Relaxed structures from a DFT study of Ru on Hf's site in HfS2 (P-3m1)

They can include metastable forms and reference structures, such as a clean host or a free molecule. Learned potentials proposed many of the starting structures, and made any amorphous part.

A periodic cell (Hf17RuS36, charge -2), relaxed in r2SCAN+rVV10:
54
Lattice="10.8913 0 0 5.4457 9.4321 0 0 0 11.7602" pbc="T T T"
Ru 10.807 0.17 0
Hf 1.747 3.017 0.01
Hf 9.17 2.99 0.001
Hf 7.26 6.294 0
Hf 3.702 6.357 0.008
Hf 10.913 6.284 0.074
S 3.634 2.071 1.419
S 7.272 2.079 1.416
S 5.462 5.211 1.43
S 9.071 5.238 1.427
S 12.731 5.239 1.428
S 10.886 8.408 1.403
S 14.589 8.45 1.44
S 7.135 8.452 1.365
S 10.889 2.086 1.516
S 10.896 4.191 4.447
S 5.452 7.336 4.448
S 9.076 7.338 4.443
S 12.715 7.337 4.443
S 1.821 1.046 4.45
S 9.08 1.048 4.451
S 5.451 1.052 4.453
S 3.637 4.191 4.452
S 7.263 4.19 4.453
Hf 1.818 3.139 5.88
Hf 5.448 3.144 5.891
Hf 9.082 3.14 5.882
Hf 3.639 6.289 5.88
Hf 7.263 6.288 5.881
Hf 10.897 6.288 5.87
Hf 5.451 9.429 5.88
Hf 9.079 9.431 5.882
Hf 12.714 9.43 5.879
S 3.632 2.094 7.317
S 7.265 2.093 7.314
S 10.896 2.094 7.309
S 5.449 5.244 7.321
S 9.081 5.242 7.308
S 12.71 5.24 7.306
S 7.265 8.383 7.311
S 10.895 8.38 7.309
S 14.526 8.382 7.31
S 9.095 1.047 10.25
S 1.734 1.026 10.313
S 5.437 1.019 10.328
S 7.269 4.2 10.337
S 10.904 4.181 10.34
S 9.093 7.31 10.324
S 12.725 7.319 10.337
S 3.619 4.21 10.357
S 5.456 7.484 10.405
Hf 5.441 3.114 11.682
Hf 12.847 9.425 11.747
Hf 8.976 9.399 11.752

A periodic cell (Hf17RuS36, atomic moments summing to 1.8 μB), relaxed in r2SCAN+rVV10:
54
Lattice="10.8913 0 0 5.4457 9.4321 0 0 0 11.7602" pbc="T T T"
Ru 0.018 0.029 0.041
Hf 7.307 0.007 0.001
Hf 3.653 6.31 0.034
Hf 7.264 6.307 0.03
Hf 10.903 6.302 0.041
Hf 9.038 9.429 0.001
S 10.9 1.989 1.384
S 3.614 2.1 1.419
S 7.282 2.106 1.423
S 5.456 5.229 1.439
S 9.088 5.225 1.442
S 12.707 5.221 1.442
S 7.194 8.422 1.424
S 10.896 8.393 1.435
S 14.599 8.418 1.414
S 1.814 1.047 4.443
S 9.076 1.046 4.441
S 5.447 1.054 4.447
S 3.636 4.191 4.445
S 7.255 4.189 4.445
S 10.891 4.186 4.432
S 5.445 7.331 4.448
S 9.07 7.335 4.438
S 12.713 7.336 4.435
Hf 3.632 -0.001 5.875
Hf 1.817 3.146 5.874
Hf 5.445 3.145 5.886
Hf 9.075 3.144 5.873
Hf 3.631 6.285 5.878
Hf 7.259 6.283 5.879
Hf 10.893 6.286 5.864
Hf 5.444 9.429 5.878
Hf 12.706 9.429 5.876
S 3.626 2.092 7.315
S 7.264 2.091 7.314
S 10.891 2.097 7.302
S 5.444 5.242 7.321
S 9.082 5.24 7.305
S 12.702 5.24 7.306
S 7.262 8.382 7.309
S 10.891 8.376 7.304
S 14.519 8.381 7.311
S 5.45 1.044 10.334
S 3.644 4.2 10.316
S 7.258 4.204 10.319
S 10.895 4.206 10.327
S 9.072 7.331 10.344
S 12.73 7.335 10.348
S 1.739 1.006 10.359
S 9.161 1.013 10.353
S 5.454 7.445 10.395
Hf 1.818 3.142 11.715
Hf 5.44 3.132 11.742
Hf 9.069 3.133 11.716

A periodic cell (Hf17RuS36, charge +2), relaxed in r2SCAN+rVV10:
54
Lattice="10.8913 0 0 5.4457 9.4321 0 0 0 11.7602" pbc="T T T"
Hf 7.289 0.014 0.006
Hf 1.834 3.163 0.013
Hf 3.674 6.308 0.01
Hf 7.235 6.287 0.006
Hf 9.079 9.428 0.043
Hf 5.429 3.121 0.094
Hf 10.898 6.299 0.079
Ru 0.08 0.128 0.362
S 14.61 8.428 1.446
S 3.605 2.088 1.496
S 7.29 2.083 1.474
S 5.447 5.235 1.472
S 9.064 5.223 1.458
S 12.722 5.227 1.474
S 7.184 8.419 1.509
S 10.905 8.398 1.482
S 10.873 2.024 1.552
S 1.794 1.036 4.405
S 9.087 1.039 4.405
S 5.446 1.051 4.418
S 3.63 4.191 4.425
S 7.258 4.191 4.418
S 10.888 4.173 4.386
S 5.444 7.344 4.419
S 9.051 7.339 4.389
S 12.73 7.342 4.39
Hf 7.257 0 5.847
Hf 9.071 3.141 5.846
Hf 10.888 6.286 5.796
Hf 9.078 9.429 5.845
Hf 5.449 3.146 5.854
Hf 12.701 3.148 5.85
Hf 3.635 6.288 5.856
Hf 7.251 6.281 5.855
Hf 16.327 9.423 5.887
S 3.615 2.086 7.28
S 7.269 2.086 7.289
S 10.886 2.1 7.286
S 5.443 5.244 7.3
S 9.092 5.248 7.264
S 12.684 5.25 7.265
S 7.268 8.382 7.291
S 10.892 8.364 7.259
S 14.508 8.381 7.296
S 7.238 4.181 10.341
S 5.438 1.051 10.367
S 3.636 4.16 10.355
S 10.898 4.181 10.38
S 9.069 7.342 10.386
S 12.718 7.332 10.376
S 1.665 0.957 10.491
S 9.243 0.982 10.474
S 5.463 7.488 10.468
Hf 9.037 3.158 11.737

A periodic cell (Hf17RuS36, charge +2, atomic moments summing to 1.9 μB), relaxed in r2SCAN+rVV10:
54
Lattice="10.8913 0 0 5.4457 9.4321 0 0 0 11.7602" pbc="T T T"
Hf 3.641 0.012 0.018
Hf 7.274 0.015 0.015
Hf 1.833 3.146 0.01
Hf 9.072 3.145 0
Hf 3.655 6.294 0.011
Hf 7.257 6.295 0.004
Hf 5.45 3.138 0.062
Hf 10.901 6.292 0.058
Ru 0.01 0.012 0.215
S 10.896 1.99 1.466
S 3.622 2.092 1.474
S 7.288 2.093 1.467
S 9.073 5.236 1.459
S 12.723 5.237 1.465
S 5.456 5.254 1.461
S 7.182 8.433 1.467
S 10.9 8.393 1.47
S 14.607 8.431 1.465
S 1.805 1.041 4.404
S 9.08 1.042 4.399
S 5.446 1.051 4.407
S 3.63 4.192 4.409
S 7.258 4.189 4.404
S 10.89 4.178 4.383
S 5.444 7.342 4.399
S 9.063 7.338 4.388
S 12.718 7.338 4.388
Hf 5.444 3.145 5.846
Hf 9.075 3.142 5.836
Hf 12.701 3.144 5.84
Hf 3.63 6.289 5.84
Hf 7.256 6.285 5.837
Hf 10.889 6.286 5.805
Hf 9.076 9.431 5.838
Hf 12.705 9.429 5.839
Hf 16.329 9.427 5.858
S 3.621 2.092 7.276
S 7.264 2.091 7.275
S 10.886 2.096 7.277
S 5.442 5.247 7.281
S 9.081 5.244 7.258
S 12.695 5.247 7.261
S 7.26 8.382 7.276
S 10.89 8.371 7.26
S 14.512 8.383 7.282
S 5.449 1.054 10.348
S 7.261 4.186 10.348
S 1.714 0.983 10.438
S 9.201 0.983 10.433
S 3.645 4.18 10.351
S 10.904 4.185 10.365
S 9.08 7.345 10.367
S 12.726 7.343 10.366
S 5.456 7.469 10.428

A periodic cell (Hf17RuS36, charge -1, atomic moments summing to 1 μB), relaxed in r2SCAN+rVV10:
54
Lattice="10.8913 0 0 5.4457 9.4321 0 0 0 11.7602" pbc="T T T"
Hf 3.672 6.33 0.03
Hf 10.925 6.295 0.048
Hf 12.807 9.421 0.029
S 10.877 2.012 1.405
S 3.617 2.074 1.406
S 7.26 2.097 1.427
S 5.46 5.22 1.429
S 9.083 5.234 1.431
S 12.716 5.212 1.419
S 7.187 8.407 1.398
S 10.889 8.395 1.417
S 14.598 8.411 1.441
S 1.82 1.046 4.443
S 9.079 1.046 4.447
S 5.454 1.052 4.447
S 3.64 4.189 4.447
S 7.263 4.186 4.447
S 10.897 4.186 4.439
S 5.45 7.332 4.448
S 9.079 7.336 4.439
S 12.717 7.336 4.44
Hf 3.637 -0.001 5.876
Hf 1.822 3.14 5.876
Hf 5.451 3.142 5.886
Hf 9.081 3.139 5.876
Hf 3.637 6.285 5.878
Hf 7.264 6.284 5.876
Hf 10.899 6.286 5.868
Hf 5.45 9.429 5.876
Hf 12.712 9.429 5.877
S 3.634 2.092 7.314
S 7.267 2.091 7.316
S 10.898 2.095 7.304
S 5.45 5.24 7.317
S 9.085 5.239 7.304
S 12.709 5.237 7.306
S 7.268 8.38 7.303
S 10.895 8.377 7.306
S 14.526 8.38 7.31
S 1.769 1.004 10.297
S 5.467 1.023 10.335
S 3.63 4.202 10.335
S 7.264 4.187 10.32
S 10.887 4.193 10.328
S 9.085 7.313 10.323
S 12.732 7.336 10.342
S 9.167 1.016 10.354
S 5.464 7.418 10.364
Hf 1.771 3.046 11.722
Hf 5.429 3.116 11.705
Hf 9.006 9.413 11.723
Ru 0.016 0.008 11.759
Hf 9.09 3.116 11.757
Hf 7.248 6.306 11.755

A periodic cell (Hf17RuS36, charge +1, atomic moments summing to 2.6 μB), relaxed in r2SCAN+rVV10:
54
Lattice="10.8913 0 0 5.4457 9.4321 0 0 0 11.7602" pbc="T T T"
Hf 3.633 0.005 0.002
Hf 5.447 3.139 0.006
Hf 3.649 6.291 0.001
Hf 7.261 6.286 0.004
Hf 10.898 6.295 0.027
Ru 10.894 0.01 0.072
S 10.892 1.99 1.404
S 3.624 2.095 1.435
S 7.278 2.095 1.432
S 5.451 5.246 1.434
S 9.079 5.235 1.444
S 12.714 5.238 1.441
S 7.178 8.435 1.414
S 10.898 8.388 1.448
S 14.606 8.432 1.41
S 1.813 1.044 4.435
S 9.079 1.044 4.434
S 5.448 1.054 4.442
S 3.637 4.19 4.445
S 7.255 4.189 4.442
S 10.893 4.182 4.426
S 5.446 7.339 4.436
S 9.068 7.34 4.427
S 12.718 7.34 4.426
Hf 3.634 0.002 5.87
Hf 1.818 3.144 5.872
Hf 5.447 3.141 5.886
Hf 9.075 3.144 5.87
Hf 3.631 6.286 5.873
Hf 7.26 6.284 5.872
Hf 10.892 6.29 5.851
Hf 5.446 9.431 5.879
Hf 12.705 9.43 5.872
S 3.625 2.09 7.315
S 7.268 2.09 7.314
S 10.891 2.095 7.306
S 5.446 5.246 7.316
S 9.084 5.242 7.297
S 12.7 5.242 7.298
S 7.263 8.383 7.307
S 10.892 8.376 7.299
S 14.521 8.384 7.309
S 5.448 1.056 10.319
S 3.643 4.185 10.318
S 7.259 4.19 10.316
S 10.899 4.186 10.341
S 9.072 7.344 10.346
S 12.724 7.344 10.345
S 1.723 0.989 10.383
S 9.183 0.991 10.381
S 5.458 7.452 10.384
Hf 1.829 3.147 11.749
Hf 9.069 3.15 11.743
Hf 7.264 0.013 11.758

A periodic cell (Hf17RuS36, charge -2), relaxed in r2SCAN+rVV10:
54
Lattice="10.8913 0 0 5.4457 9.4321 0 0 0 11.7602" pbc="T T T"
Ru 0.04 0.002 0.02
Hf 7.371 0.006 0.017
Hf 12.639 3.04 0.015
Hf 9.127 3.058 0.019
Hf 3.688 6.379 0.018
Hf 7.202 6.39 0.022
Hf 8.951 9.426 0.021
Hf 10.894 6.292 0.098
S 3.623 2.095 1.438
S 7.261 2.097 1.445
S 5.444 5.242 1.447
S 9.063 5.231 1.434
S 12.724 5.229 1.431
S 10.896 8.406 1.434
S 14.605 8.429 1.45
S 10.888 2.022 1.462
S 7.207 8.415 1.48
S 1.816 1.049 4.463
S 9.074 1.049 4.461
S 5.448 1.055 4.462
S 3.635 4.191 4.463
S 7.258 4.189 4.461
S 10.891 4.189 4.455
S 5.445 7.336 4.463
S 9.073 7.338 4.457
S 12.711 7.339 4.455
Hf 3.63 0.003 5.892
Hf 7.261 0.001 5.89
Hf 10.89 0 5.891
Hf 1.815 3.142 5.89
Hf 5.446 3.145 5.902
Hf 9.074 3.142 5.891
Hf 3.633 6.289 5.892
Hf 7.259 6.287 5.891
Hf 10.893 6.289 5.88
S 3.63 2.096 7.329
S 7.261 2.094 7.33
S 10.891 2.098 7.319
S 5.445 5.241 7.33
S 9.078 5.242 7.319
S 12.704 5.241 7.319
S 7.263 8.383 7.318
S 10.89 8.38 7.32
S 14.518 8.383 7.32
S 1.762 1.013 10.32
S 9.159 1.011 10.347
S 5.453 7.412 10.335
S 5.45 1.027 10.365
S 3.615 4.204 10.363
S 7.273 4.203 10.368
S 10.886 4.192 10.35
S 9.071 7.335 10.354
S 12.706 7.337 10.356
Hf 5.442 3.142 11.7

A periodic cell (Hf35RuS72, charge +2), relaxed in r2SCAN+rVV10:
108
Lattice="10.8913 -6.2881 -5.8801 0 12.5762 -5.8801 10.8913 6.2881 5.8801" pbc="T T T"
Ru 10.904 6.481 -11.396
S 10.897 -2.12 -7.285
S 9.08 1.039 -7.296
S 12.711 1.039 -7.298
S 7.271 4.205 -7.32
S 10.896 4.203 -7.315
S 14.519 4.205 -7.323
S 9.087 7.336 -7.326
S 12.705 7.336 -7.328
S 5.433 7.356 -7.293
S 16.357 7.356 -7.296
S 3.604 10.501 -7.274
S 7.248 10.484 -7.299
S 10.896 10.478 -7.322
S 14.546 10.486 -7.301
S 18.187 10.502 -7.279
Hf 7.26 0.025 -5.853
Hf 10.895 0.002 -5.858
Hf 14.53 0.026 -5.859
Hf 12.707 3.15 -5.88
Hf 9.085 3.151 -5.88
Hf 7.255 6.303 -5.878
Hf 10.896 6.297 -5.859
Hf 14.536 6.302 -5.879
Hf 18.161 6.307 -5.855
Hf 9.074 9.443 -5.879
Hf 12.718 9.445 -5.881
Hf 7.262 12.57 -5.872
Hf 14.532 12.571 -5.873
Hf 3.63 6.307 -5.85
Hf 5.428 9.446 -5.844
Hf 16.365 9.447 -5.847
S 9.085 -1.083 -4.437
S 12.706 -1.085 -4.437
S 7.262 2.102 -4.443
S 10.896 2.104 -4.44
S 14.528 2.1 -4.444
S 5.456 5.235 -4.443
S 9.074 5.247 -4.448
S 12.719 5.247 -4.448
S 16.336 5.235 -4.445
S 3.613 8.405 -4.421
S 7.271 8.386 -4.442
S 10.898 8.394 -4.45
S 14.522 8.386 -4.445
S 18.18 8.404 -4.425
S 5.427 11.549 -4.422
S 9.081 11.53 -4.446
S 12.712 11.53 -4.447
S 1.724 11.603 -4.439
S 16.364 11.55 -4.425
S 20.072 11.601 -4.448
S 10.899 -4.227 -4.337
S 5.424 1.062 -1.415
S 9.072 1.056 -1.425
S 12.719 1.057 -1.426
S 16.366 1.065 -1.416
S 3.633 4.169 -1.441
S 7.254 4.188 -1.413
S 10.899 4.194 -1.422
S 14.537 4.19 -1.417
S 18.157 4.172 -1.439
S 5.445 7.322 -1.43
S 9.081 7.333 -1.426
S 12.712 7.333 -1.426
S 16.345 7.322 -1.429
S 7.27 10.494 -1.429
S 10.897 10.49 -1.424
S 14.518 10.496 -1.426
S 9.093 13.64 -1.413
S 12.701 13.646 -1.412
S 1.656 0.979 -1.3
S 20.135 0.985 -1.303
S 10.9 16.945 -1.286
Hf 3.624 0.023 0.005
Hf 10.897 0.008 -0.007
Hf 18.172 0.025 0.002
Hf 5.474 3.146 0.045
Hf 9.091 3.149 0.017
Hf 12.704 3.149 0.017
Hf 16.311 3.148 0.044
Hf 1.873 3.167 -0.047
Hf 19.916 3.165 -0.048
Hf 7.275 6.295 0.019
Hf 10.896 6.296 0.019
Hf 14.515 6.294 0.02
Hf 5.461 9.444 -0.014
Hf 9.085 9.434 0.004
Hf 12.706 9.433 0.007
Hf 16.327 9.443 -0.014
Hf 10.896 12.564 0.04
Hf 9.133 15.721 -0.008
Hf 12.661 15.718 -0.004
S 7.261 8.393 1.442
S 10.895 8.388 1.445
S 14.53 8.39 1.444
S 3.597 2.106 1.46
S 7.264 2.093 1.458
S 10.899 2.092 1.451
S 14.53 2.092 1.46
S 18.193 2.11 1.459
S 5.445 5.244 1.453
S 9.08 5.241 1.452
S 12.711 5.241 1.453
S 16.345 5.245 1.456
S 9.078 11.524 1.454
S 12.714 11.522 1.456
S 10.896 14.664 1.469

A periodic cell (Hf35RuS72, charge -2), relaxed in r2SCAN+rVV10:
108
Lattice="10.8913 -6.2881 -5.8801 0 12.5762 -5.8801 10.8913 6.2881 5.8801" pbc="T T T"
S 10.902 -2.15 -7.32
S 9.098 1.013 -7.305
S 12.703 1.012 -7.304
S 7.274 4.173 -7.307
S 10.902 4.168 -7.299
S 14.527 4.174 -7.309
S 5.449 7.329 -7.305
S 9.083 7.317 -7.297
S 12.72 7.316 -7.298
S 16.354 7.331 -7.306
S 3.614 10.474 -7.321
S 7.255 10.457 -7.306
S 10.901 10.456 -7.305
S 14.548 10.455 -7.305
S 18.189 10.474 -7.321
Ru 10.869 -6.232 -5.88
Hf 9.179 -3.325 -5.88
Hf 10.9 -0.081 -5.85
Hf 9.085 3.103 -5.873
Hf 12.718 3.103 -5.874
Hf 7.256 6.273 -5.872
Hf 10.902 6.265 -5.872
Hf 14.547 6.275 -5.873
Hf 5.412 9.438 -5.859
Hf 9.073 9.421 -5.87
Hf 12.73 9.421 -5.871
Hf 16.393 9.44 -5.856
Hf 3.48 12.557 -5.881
Hf 7.215 12.559 -5.883
Hf 10.903 12.556 -5.878
Hf 14.594 12.557 -5.882
Hf 18.336 12.558 -5.882
S 7.268 2.065 -4.453
S 14.534 2.066 -4.454
S 5.443 5.224 -4.452
S 16.357 5.223 -4.453
S 3.612 8.386 -4.451
S 5.42 11.522 -4.455
S 9.074 11.516 -4.453
S 12.725 11.515 -4.453
S 16.382 11.522 -4.455
S 10.897 -4.277 -4.384
S 9.089 -1.103 -4.449
S 12.711 -1.103 -4.447
S 10.901 2.062 -4.444
S 9.081 5.216 -4.447
S 12.722 5.216 -4.447
S 7.257 8.37 -4.444
S 10.9 8.368 -4.445
S 14.544 8.37 -4.444
S 18.189 8.387 -4.448
S 1.732 11.567 -4.435
S 20.054 11.562 -4.414
S 1.744 0.99 -1.473
S 20.038 0.998 -1.492
S 5.421 1.014 -1.433
S 9.078 1.019 -1.428
S 12.723 1.019 -1.427
S 16.379 1.014 -1.433
S 3.61 4.148 -1.427
S 18.19 4.149 -1.431
S 7.258 4.163 -1.436
S 10.9 4.164 -1.434
S 14.541 4.164 -1.437
S 5.444 7.311 -1.428
S 9.082 7.318 -1.436
S 12.72 7.318 -1.435
S 16.356 7.311 -1.428
S 7.269 10.473 -1.428
S 10.902 10.475 -1.437
S 14.533 10.472 -1.428
S 9.09 13.642 -1.426
S 12.71 13.639 -1.429
S 10.898 16.861 -1.443
Hf 1.733 2.969 0.002
Hf 5.406 3.096 -0.026
Hf 9.07 3.112 -0.007
Hf 12.732 3.111 -0.007
Hf 16.397 3.096 -0.03
Hf 3.605 6.212 0.001
Hf 18.197 6.207 0
Hf 7.254 6.259 -0.01
Hf 10.901 6.265 -0.009
Hf 14.548 6.259 -0.008
Hf 5.452 9.408 -0.003
Hf 9.084 9.427 -0.01
Hf 12.717 9.427 -0.008
Hf 16.351 9.404 -0.001
Hf 7.295 12.603 0.003
Hf 10.9 12.605 -0.021
Hf 14.507 12.596 0
Hf 9.163 15.836 0.001
Hf 12.644 15.824 0
S 3.613 2.058 1.44
S 7.253 2.078 1.425
S 10.9 2.08 1.429
S 14.55 2.078 1.423
S 18.189 2.058 1.439
S 5.45 5.203 1.424
S 9.082 5.216 1.417
S 12.718 5.216 1.418
S 16.352 5.202 1.423
S 7.274 8.362 1.424
S 10.901 8.366 1.416
S 14.527 8.361 1.427
S 9.096 11.519 1.425
S 12.706 11.519 1.425
S 10.901 14.68 1.441

A periodic cell (Hf35RuS72, atomic moments summing to 1.8 μB), relaxed in r2SCAN+rVV10:
108
Lattice="10.8913 -6.2881 -5.8801 0 12.5762 -5.8801 10.8913 6.2881 5.8801" pbc="T T T"
S 10.894 -2.102 -7.327
S 9.082 1.045 -7.308
S 12.707 1.045 -7.308
S 7.267 4.196 -7.312
S 10.893 4.194 -7.305
S 14.521 4.197 -7.31
S 9.081 7.341 -7.312
S 12.708 7.341 -7.312
S 5.441 7.351 -7.308
S 16.347 7.352 -7.309
S 3.605 10.49 -7.306
S 7.254 10.486 -7.311
S 10.895 10.482 -7.316
S 14.535 10.484 -7.312
S 18.183 10.491 -7.307
Ru 10.895 -6.273 -5.864
Hf 7.273 -0.006 -5.873
Hf 10.894 -0.011 -5.875
Hf 14.517 -0.007 -5.874
Hf 5.448 3.15 -5.88
Hf 9.082 3.145 -5.875
Hf 12.705 3.144 -5.875
Hf 3.624 6.306 -5.881
Hf 7.261 6.297 -5.88
Hf 10.895 6.292 -5.873
Hf 14.528 6.298 -5.88
Hf 9.076 9.441 -5.877
Hf 12.713 9.441 -5.877
Hf 5.439 9.452 -5.872
Hf 16.351 9.452 -5.872
Hf 1.801 9.478 -5.848
Hf 19.986 9.478 -5.847
S 10.895 -4.316 -4.492
S 9.09 -1.085 -4.455
S 12.698 -1.084 -4.455
S 5.442 5.251 -4.45
S 16.346 5.251 -4.451
S 9.074 11.535 -4.45
S 7.264 2.093 -4.445
S 10.893 2.087 -4.443
S 14.523 2.092 -4.447
S 9.075 5.244 -4.445
S 12.714 5.245 -4.445
S 3.62 8.406 -4.439
S 7.257 8.392 -4.447
S 10.894 8.391 -4.446
S 14.532 8.394 -4.447
S 18.167 8.406 -4.437
S 5.426 11.542 -4.448
S 12.714 11.535 -4.45
S 16.362 11.541 -4.447
S 1.734 11.581 -4.446
S 20.054 11.581 -4.447
S 1.732 1.004 -1.425
S 5.425 1.045 -1.428
S 12.715 1.05 -1.428
S 16.363 1.044 -1.427
S 20.056 1.003 -1.426
S 9.074 1.05 -1.429
S 3.622 4.178 -1.44
S 7.255 4.19 -1.431
S 10.893 4.193 -1.433
S 14.532 4.191 -1.43
S 18.167 4.178 -1.439
S 5.442 7.333 -1.427
S 9.075 7.34 -1.434
S 12.713 7.34 -1.434
S 16.347 7.334 -1.427
S 7.264 10.494 -1.431
S 10.895 10.498 -1.436
S 14.524 10.493 -1.432
S 9.089 13.667 -1.423
S 12.699 13.668 -1.423
S 10.893 16.903 -1.381
Hf 3.562 0.005 0.002
Hf 7.24 0.005 0.001
Hf 10.894 0.005 0
Hf 14.549 0.002 0.001
Hf 18.226 0.005 0.004
Hf 1.809 3.111 -0.037
Hf 5.441 3.132 -0.001
Hf 9.076 3.144 -0.001
Hf 12.711 3.144 -0.001
Hf 16.346 3.132 -0.001
Hf 19.979 3.11 -0.037
Hf 7.261 6.287 0.002
Hf 10.893 6.293 -0.005
Hf 14.527 6.289 0.002
Hf 5.449 9.438 0
Hf 9.083 9.441 -0.005
Hf 12.706 9.441 -0.004
Hf 7.273 12.596 -0.002
Hf 10.893 12.597 -0.002
S 3.603 2.097 1.431
S 7.255 2.1 1.436
S 10.894 2.103 1.437
S 14.533 2.098 1.434
S 18.186 2.098 1.431
S 5.442 5.234 1.432
S 9.08 5.243 1.433
S 12.707 5.244 1.432
S 16.346 5.235 1.431
S 7.267 8.389 1.432
S 10.895 8.391 1.426
S 14.522 8.39 1.433
S 9.081 11.54 1.43
S 12.706 11.539 1.43
S 10.894 14.685 1.449

A periodic cell (Hf35RuS72, charge -1, atomic moments summing to 1 μB), relaxed in r2SCAN+rVV10:
108
Lattice="10.8913 -6.2881 -5.8801 0 12.5762 -5.8801 10.8913 6.2881 5.8801" pbc="T T T"
S 10.885 -2.117 -7.319
S 9.082 1.033 -7.308
S 12.7 1.032 -7.308
S 7.264 4.186 -7.31
S 10.893 4.183 -7.304
S 14.519 4.185 -7.312
S 5.442 7.337 -7.307
S 9.076 7.33 -7.304
S 12.708 7.33 -7.308
S 16.345 7.342 -7.308
S 3.615 10.475 -7.319
S 7.252 10.47 -7.309
S 10.892 10.469 -7.312
S 14.538 10.471 -7.31
S 18.179 10.488 -7.308
Hf 10.896 -0.036 -5.865
Hf 9.079 3.128 -5.877
Hf 12.709 3.127 -5.874
Hf 7.255 6.287 -5.877
Hf 10.893 6.281 -5.876
Hf 14.532 6.286 -5.879
Hf 5.424 9.442 -5.866
Hf 9.07 9.431 -5.874
Hf 12.717 9.431 -5.878
Hf 16.366 9.442 -5.863
Hf 20.022 9.521 -5.865
Ru 0.002 12.571 -5.88
Hf 7.221 12.567 -5.879
Hf 10.892 12.568 -5.88
Hf 14.562 12.568 -5.882
Hf 18.268 12.567 -5.864
S 10.883 -4.288 -4.455
S 12.701 -1.084 -4.455
S 7.261 2.081 -4.451
S 14.523 2.08 -4.45
S 5.439 5.236 -4.451
S 16.344 5.237 -4.454
S 5.417 11.53 -4.455
S 9.07 11.524 -4.451
S 12.714 11.524 -4.453
S 1.735 11.558 -4.455
S 9.081 -1.079 -4.449
S 10.892 2.08 -4.444
S 9.074 5.231 -4.446
S 12.711 5.232 -4.447
S 3.614 8.392 -4.45
S 7.254 8.381 -4.444
S 10.894 8.38 -4.447
S 14.53 8.381 -4.446
S 18.171 8.39 -4.448
S 16.358 11.53 -4.447
S 20.038 11.561 -4.424
S 1.748 1.001 -1.458
S 5.425 1.031 -1.432
S 9.069 1.036 -1.426
S 12.713 1.035 -1.429
S 16.365 1.031 -1.425
S 20.049 1.004 -1.425
S 3.612 4.171 -1.433
S 7.252 4.179 -1.433
S 10.889 4.18 -1.433
S 14.528 4.179 -1.436
S 18.17 4.169 -1.431
S 5.439 7.324 -1.427
S 9.071 7.327 -1.433
S 12.708 7.329 -1.434
S 16.343 7.324 -1.429
S 7.261 10.479 -1.429
S 10.89 10.48 -1.436
S 14.521 10.479 -1.43
S 9.082 13.646 -1.425
S 12.701 13.638 -1.43
S 10.899 16.851 -1.423
Hf 3.516 -0.007 -0.015
Hf 1.759 3.036 -0.016
Hf 5.416 3.119 -0.018
Hf 9.066 3.129 -0.002
Hf 12.713 3.129 -0.006
Hf 16.359 3.118 -0.015
Hf 20.006 3.07 0
Hf 3.61 6.245 0.002
Hf 7.25 6.274 -0.001
Hf 10.889 6.279 -0.004
Hf 14.527 6.274 -0.003
Hf 18.166 6.257 0
Hf 5.445 9.423 0
Hf 9.074 9.432 -0.005
Hf 12.704 9.432 -0.004
Hf 16.337 9.424 -0.001
Hf 7.282 12.6 -0.002
Hf 10.886 12.595 -0.014
Hf 14.508 12.592 0
Hf 12.667 15.78 0
S 3.604 2.073 1.428
S 7.245 2.088 1.429
S 10.892 2.091 1.432
S 14.532 2.089 1.428
S 18.168 2.087 1.439
S 5.439 5.218 1.43
S 9.075 5.231 1.428
S 12.707 5.23 1.424
S 16.341 5.224 1.427
S 7.263 8.374 1.432
S 10.89 8.377 1.424
S 14.519 8.375 1.429
S 9.082 11.526 1.43
S 12.7 11.527 1.428
S 10.897 14.677 1.439
